Relaxed structures: CoNi7Si3Ge

A uniaxial stress strained CoNi7Si3Ge along [001]. Positive strain is tensile. Indices refer to the conventional cell of the ordered crystal (Pm). The atoms and the rest of the lattice relaxed, so that the only stress is the imposed one.

CoNi7Si3Ge (Pm), -1.2% uniaxial strain along [001], relaxed in PBEsol (VASP):
{"group": "Pm", "cell": {"a": 4.969, "b": 3.716, "c": 6.985, "beta": 90.37}, "sites": [["Co", "1b", 0.1696, 0.5, 0.4371], ["Ge", "1a", 0.7891, 0, 0.8881], ["Ni", "1a", 0.3229, 0, 0.9389], ["Ni", "1a", 0.4589, 0, 0.2903], ["Ni", "1a", 0.8321, 0, 0.5578], ["Ni", "1a", 0.9593, 0, 0.212], ["Ni", "1b", 0.0494, 0.5, 0.7916], ["Ni", "1b", 0.541, 0.5, 0.7032], ["Ni", "1b", 0.6648, 0.5, 0.0678], ["Si", "1a", 0.2897, 0, 0.6067], ["Si", "1b", 0.2114, 0.5, 0.1166], ["Si", "1b", 0.7119, 0.5, 0.3899]]}

CoNi7Si3Ge (Pm), +1.2% uniaxial strain along [001], relaxed in PBEsol (VASP):
{"group": "Pm", "cell": {"a": 4.923, "b": 3.689, "c": 7.154, "beta": 90.49}, "sites": [["Co", "1b", 0.1702, 0.5, 0.4379], ["Ge", "1a", 0.7923, 0, 0.8861], ["Ni", "1a", 0.3228, 0, 0.941], ["Ni", "1a", 0.4547, 0, 0.2896], ["Ni", "1a", 0.8313, 0, 0.5569], ["Ni", "1a", 0.9549, 0, 0.213], ["Ni", "1b", 0.0543, 0.5, 0.7899], ["Ni", "1b", 0.5456, 0.5, 0.7029], ["Ni", "1b", 0.6654, 0.5, 0.0672], ["Si", "1a", 0.2928, 0, 0.6084], ["Si", "1b", 0.2081, 0.5, 0.1192], ["Si", "1b", 0.7078, 0.5, 0.3879]]}

CoNi7Si3Ge (Pm), +2.4% uniaxial strain along [001], relaxed in PBEsol (VASP):
{"group": "Pm", "cell": {"a": 4.902, "b": 3.675, "c": 7.239, "beta": 90.55}, "sites": [["Co", "1b", 0.1708, 0.5, 0.4382], ["Ge", "1a", 0.7934, 0, 0.8853], ["Ni", "1a", 0.3224, 0, 0.9422], ["Ni", "1a", 0.4531, 0, 0.2891], ["Ni", "1a", 0.8307, 0, 0.5564], ["Ni", "1a", 0.953, 0, 0.2138], ["Ni", "1b", 0.0563, 0.5, 0.7887], ["Ni", "1b", 0.5475, 0.5, 0.7029], ["Ni", "1b", 0.6658, 0.5, 0.0669], ["Si", "1a", 0.294, 0, 0.609], ["Si", "1b", 0.2068, 0.5, 0.1204], ["Si", "1b", 0.7062, 0.5, 0.3871]]}

CoNi7Si3Ge (Pm), +2.4% uniaxial strain along [001], other dimensions held, relaxed in PBEsol (VASP):
{"group": "Pm", "cell": {"a": 4.945, "b": 3.703, "c": 7.239, "beta": 90.45}, "sites": [["Co", "1b", 0.1701, 0.5, 0.4383], ["Ge", "1a", 0.7913, 0, 0.885], ["Ni", "1a", 0.3224, 0, 0.9421], ["Ni", "1a", 0.4546, 0, 0.2905], ["Ni", "1a", 0.831, 0, 0.5562], ["Ni", "1a", 0.9547, 0, 0.2124], ["Ni", "1b", 0.0548, 0.5, 0.7905], ["Ni", "1b", 0.5457, 0.5, 0.7014], ["Ni", "1b", 0.6657, 0.5, 0.067], ["Si", "1a", 0.2916, 0, 0.6091], ["Si", "1b", 0.2093, 0.5, 0.1207], ["Si", "1b", 0.7089, 0.5, 0.3869]]}
